Computed properties of V2Ni13 (P-1)

The starting structure is a calculated one from the Alexandria database (agm003285850).

Method
r2SCAN: meta-GGA DFT (our DFT code), gave the structure
HSE06: hybrid DFT (our DFT code), at the r2SCAN geometry
PBEsol: plane-wave DFT (our DFT code), relaxed for itself

Computing times, on virtual CPUs of a shared AMD EPYC server
Method | k-points | One run
r2SCAN (our DFT code) | 8×6×5 | 80 s on 4 CPUs
r2SCAN (VASP) | 8×6×5 | not given
PBEsol (our DFT code) | 8×6×5 | 2.5 min on 2 CPUs
r2SCAN (our DFT code, second run) | 8×6×5 | 90 s on 2 CPUs
HSE06 (our DFT code) | 8×6×5 | 2.4 min on 12 CPUs
HISS (our DFT code) | 8×6×5 | 3.2 min on 12 CPUs
One run is the wall time to compute the 15-atom cell from scratch, at fixed geometry with those k-points, plus any analysis of its bands, orbitals and charges, which differs between methods.

The properties listed below are for a state with no moment on Ni. HSE06 tends to make a metal's bands too wide and its moments too large, so a GGA is often nearer to measurement. The density of states is a broadened average over interpolated bands, and can be 20% or more from the value at the Fermi level itself.

Properties
Formation energy (eV/atom): r2SCAN gives −0.083, PBEsol gives −0.142
Volume per atom (Å³): r2SCAN gives 10.63, PBEsol gives 10.55
Bulk modulus (GPa): PBEsol gives 239
Density of states within 0.4 eV of E_F (states/eV per atom): r2SCAN gives 1.26, HSE06 gives 0.73, PBEsol gives 1.32
Shear modulus (GPa): PBEsol gives 102
Debye temperature from elasticity (K): PBEsol gives 510

It has no band gap in r2SCAN, and the states at the Fermi level are mainly Ni d. It has none in HSE06 or HISS either. The force field MEAM disagrees on the volume per atom, giving 11.55 Å³.

Stability
At 0 K, PBEsol finds no imaginary vibration at the zone centre.

Structure
The crystal is triclinic (P-1). Its primitive cell in extended XYZ format, in Å:
15
Lattice="4.2811 -0.0022 0.0005 0.0253 6.028 0.0027 0.7291 1.9988 6.1802" pbc="T T T"
V 1.453 4.033 4.945
V 3.582 3.991 1.239
Ni 0 0 0
Ni 0.73 2.017 3.733
Ni 4.306 6.008 2.45
Ni 0.723 2.014 1.248
Ni 4.313 6.01 4.935
Ni 1.448 4.012 2.46
Ni 3.588 4.013 3.723
Ni 2.165 6.023 6.153
Ni 2.871 2.002 0.031
Ni 2.16 6.01 3.701
Ni 2.875 2.014 2.483
Ni 2.179 6.013 1.242
Ni 2.856 2.012 4.941